Relaxed structures: In5BN4P2

One point defect at a time was put into In5BN4P2: In-on-P antisite (3-fold site); In vacancy (site 5 of 5). The perfect cell has 36 atoms. Its lattice was held, and the atoms relaxed.

A neutral In-on-P antisite (3-fold site) in In5BN4P2 (P3m1), 36-atom cell, spin-polarized, relaxed in PBEsol (VASP):
{"group": "P31m", "cell": {"a": 6.139, "c": 18.045}, "sites": [["B", "3c", 0, 0.3657, 0.6312], ["In", "1a", 0, 0, 0.1879], ["In", "1a", 0, 0, 0.5115], ["In", "1a", 0, 0, 0.6828], ["In", "1a", 0, 0, 0.8287], ["In", "2b", "1/3", "2/3", 0.1951], ["In", "2b", "1/3", "2/3", 0.5028], ["In", "2b", "1/3", "2/3", 0.8179], ["In", "3c", 0, 0.3283, 0.3492], ["In", "3c", 0, 0.3451, 0.9798], ["N", "1a", 0, 0, 0.3924], ["N", "2b", "1/3", "2/3", 0.385], ["N", "3c", 0, 0.3288, 0.2304], ["N", "3c", 0, 0.3437, 0.5479], ["N", "3c", 0, 0.3442, 0.8638], ["P", "1a", 0, 0, 0.0475], ["P", "2b", "1/3", "2/3", 0.0562], ["P", "2b", "1/3", "2/3", 0.6742]]}

A neutral In vacancy (site 5 of 5) in In5BN4P2 (P3m1), 36-atom cell, spin-polarized, relaxed in PBEsol (VASP):
{"group": "P31m", "cell": {"a": 6.139, "c": 18.045}, "sites": [["B", "1a", 0, 0, 0.6349], ["B", "2b", "1/3", "2/3", 0.6353], ["In", "1a", 0, 0, 0.9784], ["In", "2b", "1/3", "2/3", 0.3515], ["In", "2b", "1/3", "2/3", 0.9724], ["In", "3c", 0, 0.6683, 0.5057], ["In", "3c", 0, 0.6697, 0.8153], ["In", "3c", 0, 0.6719, 0.2009], ["N", "1a", 0, 0, 0.2215], ["N", "1a", 0, 0, 0.5512], ["N", "1a", 0, 0, 0.8609], ["N", "2b", "1/3", "2/3", 0.2308], ["N", "2b", "1/3", "2/3", 0.5523], ["N", "2b", "1/3", "2/3", 0.8564], ["N", "3c", 0, 0.6398, 0.3916], ["P", "3c", 0, 0.6585, 0.0521], ["P", "3c", 0, 0.668, 0.676]]}
